Relaxed structures: Zn2SiO4

In Zn2SiO4, every Si atom was replaced by Ge or Sn. Each began in the structure of Zn2SiO4, and the atoms and the lattice relaxed within its symmetry.

Zn2SiO4 (Pbam), relaxed in r2SCAN (our DFT code):
{"group": "Pbam", "cell": {"a": 4.926, "b": 9.319, "c": 2.773}, "sites": [["O", "4g", 0.1669, 0.8291, 0], ["O", "4h", 0.213, 0.0567, 0.5], ["Si", "2a", 0, 0, 0], ["Zn", "4h", 0.0322, 0.3164, 0.5]]}

Zn2SiO4 (Pbam), relaxed in vdW-DF2 (VASP):
{"group": "Pbam", "cell": {"a": 5.058, "b": 9.671, "c": 2.866}, "sites": [["O", "4g", 0.1757, 0.8339, 0], ["O", "4h", 0.2069, 0.0596, 0.5], ["Si", "2a", 0, 0, 0], ["Zn", "4h", 0.0288, 0.3191, 0.5]]}

Zn2SiO4 (Pbam), relaxed in r2SCAN+rVV10 (our DFT code):
{"group": "Pbam", "cell": {"a": 4.915, "b": 9.279, "c": 2.767}, "sites": [["O", "4g", 0.1633, 0.8278, 0], ["O", "4h", 0.2152, 0.0553, 0.5], ["Si", "2a", 0, 0, 0], ["Zn", "4h", 0.0344, 0.3174, 0.5]]}

Zn2GeO4 (Pbam), unstable to distortion according to a learned potential, relaxed in r2SCAN (our DFT code):
{"group": "Pbam", "cell": {"a": 4.997, "b": 9.512, "c": 2.896}, "sites": [["Ge", "2a", 0, 0, 0], ["O", "4g", 0.186, 0.826, 0], ["O", "4h", 0.2173, 0.0648, 0.5], ["Zn", "4h", 0.0307, 0.3106, 0.5]]}

Zn2GeO4 (Pbam), unstable to distortion according to a learned potential, relaxed in PBEsol (our DFT code):
{"group": "Pbam", "cell": {"a": 4.994, "b": 9.527, "c": 2.906}, "sites": [["Ge", "2a", 0, 0, 0], ["O", "4g", 0.1881, 0.8258, 0], ["O", "4h", 0.2175, 0.0655, 0.5], ["Zn", "4h", 0.03, 0.31, 0.5]]}

Zn2GeO4 (Pbam), unstable to distortion according to a learned potential, relaxed in r2SCAN+rVV10 (our DFT code):
{"group": "Pbam", "cell": {"a": 4.982, "b": 9.467, "c": 2.887}, "sites": [["Ge", "2a", 0, 0, 0], ["O", "4g", 0.1802, 0.8238, 0], ["O", "4h", 0.2214, 0.0617, 0.5], ["Zn", "4h", 0.0338, 0.3125, 0.5]]}

Zn2SnO4 (Pbam), relaxed in r2SCAN (our DFT code):
{"group": "Pbam", "cell": {"a": 5.184, "b": 9.582, "c": 3.253}, "sites": [["O", "4g", 0.1919, 0.374, 0], ["O", "4h", 0.1477, 0.1191, 0.5], ["Sn", "2a", 0, 0, 0], ["Zn", "4h", 0.0142, 0.3242, 0.5]]}

Zn2SnO4 (Pbam), relaxed in vdW-DF2 (VASP):
{"group": "Pbam", "cell": {"a": 5.35, "b": 9.913, "c": 3.364}, "sites": [["O", "4g", 0.1883, 0.3773, 0], ["O", "4h", 0.1455, 0.1211, 0.5], ["Sn", "2a", 0, 0, 0], ["Zn", "4h", 0.0151, 0.3274, 0.5]]}

Zn2SnO4 (Pbam), relaxed in r2SCAN+rVV10 (our DFT code):
{"group": "Pbam", "cell": {"a": 5.174, "b": 9.532, "c": 3.246}, "sites": [["O", "4g", 0.1916, 0.3737, 0], ["O", "4h", 0.1474, 0.1193, 0.5], ["Sn", "2a", 0, 0, 0], ["Zn", "4h", 0.0131, 0.3243, 0.5]]}

Zn2GeO4 (Pbam), held on the lattice of Zn2SiO4, relaxed in r2SCAN (our DFT code):
{"group": "Pbam", "cell": {"a": 4.926, "b": 9.319, "c": 2.773}, "sites": [["Ge", "2a", 0, 0, 0], ["O", "4g", 0.156, 0.8161, 0], ["O", "4h", 0.2366, 0.0498, 0.5], ["Zn", "4h", 0.044, 0.3188, 0.5]]}

Zn2GeO4 (Pbam), held on the lattice of Zn2SiO4, relaxed in PBEsol (our DFT code):
{"group": "Pbam", "cell": {"a": 4.917, "b": 9.355, "c": 2.774}, "sites": [["Ge", "2a", 0, 0, 0], ["O", "4g", 0.1542, 0.8151, 0], ["O", "4h", 0.2397, 0.0481, 0.5], ["Zn", "4h", 0.0445, 0.3194, 0.5]]}

Zn2GeO4 (Pbam), held on the lattice of Zn2SiO4, relaxed in vdW-DF2 (VASP):
{"group": "Pbam", "cell": {"a": 5.058, "b": 9.672, "c": 2.866}, "sites": [["Ge", "2a", 0, 0, 0], ["O", "4g", 0.1643, 0.8184, 0], ["O", "4h", 0.2342, 0.0519, 0.5], ["Zn", "4h", 0.0388, 0.3187, 0.5]]}

Zn2GeO4 (Pbam), held on the lattice of Zn2SiO4, relaxed in r2SCAN+rVV10 (our DFT code):
{"group": "Pbam", "cell": {"a": 4.915, "b": 9.28, "c": 2.767}, "sites": [["Ge", "2a", 0, 0, 0], ["O", "4g", 0.153, 0.815, 0], ["O", "4h", 0.2382, 0.0486, 0.5], ["Zn", "4h", 0.0459, 0.3196, 0.5]]}
